Relaxed structures: NaHg2

In NaHg2, every Na atom was replaced by Li, Cd or La. Each began in the structure of NaHg2, and the atoms and the lattice relaxed within its symmetry.

NaHg2 (P6/mmm), relaxed in PBEsol (GPAW):
{"group": "P6/mmm", "cell": {"a": 5.065, "c": 3.152}, "sites": [["Hg", "2d", "1/3", "2/3", 0.5], ["Na", "1a", 0, 0, 0]]}

NaHg2 (P6/mmm), relaxed in rVV10 (Quantum ESPRESSO):
{"group": "P6/mmm", "cell": {"a": 5.178, "c": 3.291}, "sites": [["Hg", "2d", "1/3", "2/3", 0.5], ["Na", "1a", 0, 0, 0]]}

NaHg2 (P6/mmm), relaxed in LAK (VASP):
{"group": "P6/mmm", "cell": {"a": 5.424, "c": 3.51}, "sites": [["Hg", "2d", "1/3", "2/3", 0.5], ["Na", "1a", 0, 0, 0]]}

LiHg2 (P6/mmm), relaxed in PBEsol (GPAW):
{"group": "P6/mmm", "cell": {"a": 4.867, "c": 3.039}, "sites": [["Hg", "2d", "1/3", "2/3", 0.5], ["Li", "1a", 0, 0, 0]]}

LiHg2 (P6/mmm), relaxed in rVV10 (Quantum ESPRESSO):
{"group": "P6/mmm", "cell": {"a": 4.994, "c": 3.136}, "sites": [["Hg", "2d", "1/3", "2/3", 0.5], ["Li", "1a", 0, 0, 0]]}

CdHg2 (P6/mmm), unstable to distortion according to a learned potential, relaxed in PBEsol (GPAW):
{"group": "P6/mmm", "cell": {"a": 5.148, "c": 2.984}, "sites": [["Cd", "1a", 0, 0, 0], ["Hg", "2d", "1/3", "2/3", 0.5]]}

CdHg2 (P6/mmm), unstable to distortion according to a learned potential, relaxed in rVV10 (Quantum ESPRESSO):
{"group": "P6/mmm", "cell": {"a": 5.36, "c": 3.11}, "sites": [["Cd", "1a", 0, 0, 0], ["Hg", "2d", "1/3", "2/3", 0.5]]}

CdHg2 (P6/mmm), unstable to distortion according to a learned potential, relaxed in LAK (VASP):
{"group": "P6/mmm", "cell": {"a": 5.989, "c": 3.601}, "sites": [["Cd", "1a", 0, 0, 0], ["Hg", "2d", "1/3", "2/3", 0.5]]}

LaHg2 (P6/mmm), relaxed in PBEsol (GPAW):
{"group": "P6/mmm", "cell": {"a": 5.03, "c": 3.458}, "sites": [["Hg", "2d", "1/3", "2/3", 0.5], ["La", "1a", 0, 0, 0]]}

LaHg2 (P6/mmm), relaxed in rVV10 (Quantum ESPRESSO):
{"group": "P6/mmm", "cell": {"a": 5.122, "c": 3.601}, "sites": [["Hg", "2d", "1/3", "2/3", 0.5], ["La", "1a", 0, 0, 0]]}

LaHg2 (P6/mmm), relaxed in LAK (VASP):
{"group": "P6/mmm", "cell": {"a": 5.196, "c": 3.738}, "sites": [["Hg", "2d", "1/3", "2/3", 0.5], ["La", "1a", 0, 0, 0]]}
